BaZn2AsSb (P4/nmm)

The starting structure is a calculated one from the Open Quantum Materials Database.

We optimised the atoms and lattice with plane-wave r2SCAN in our DFT code, keeping the symmetry. For comparison we relaxed it with PBEsol (VASP), the machine-learned potential PET-OMAD-S and LDA (our DFT code).

Computing times, on virtual CPUs of a shared AMD EPYC server
Method | k-points | One run
r2SCAN (our DFT code) | 7×7×3 | 56 s on 1 CPU
r2SCAN (VASP) | 7×7×3 | not given
PBEsol (VASP) | 7×7×3 | not given
LDA (our DFT code) | 7×7×3 | 20 s on 1 CPU
r2SCAN+SOC (our DFT code) | 7×7×3 | 65 s on 2 CPUs
OFR2 (VASP) | 7×7×3 | not given
mBEEF (VASP) | 7×7×3 | not given
HSE06 (our DFT code) | 7×7×3 | 55 s on 6 CPUs
PET-OMAD-S | n/a | under 1 s on 1 CPU
One run is the wall time to compute the 10-atom cell from scratch, at fixed geometry with those k-points, plus any analysis of its bands, orbitals and charges, which differs between methods.

The density of states is a broadened average over interpolated bands, and can be 20% or more from the value at the Fermi level itself.

{"space_group": "P4/nmm (No. 129, origin choice 1)", "abc_angstrom": [4.905, 4.905, 10.157], "angles": [90, 90, 90], "sites": [["Zn", "2a", 0, 0, 0], ["Zn", "2c", 0, 0.5, 0.4049], ["As", "2b", 0, 0, 0.5], ["Sb", "2c", 0, 0.5, 0.1321], ["Ba", "2c", 0.5, 0, 0.266]]}

Property | r2SCAN | PBEsol | PET-OMAD-S | LDA
Formation energy (eV/atom) | −0.632 | −0.540 | −0.538 | −0.554
Volume per atom (Å³) | 24.44 | 23.58 | 23.62 | 22.70
Bulk modulus (GPa) | n/a | n/a | 54 | 61
Density of states at E_F (states/eV per atom) | 0.23 | 0.26 | n/a | 0.26
Shear modulus (GPa) | n/a | n/a | 21 | 27
Debye temperature from elasticity (K) | n/a | n/a | 208 | 236
Highest phonon at Γ (cm⁻¹) | n/a | n/a | 171 | 179

It has no band gap in r2SCAN. It has none in HSE06 either.

At 0 K, LDA finds no imaginary vibration at the zone centre.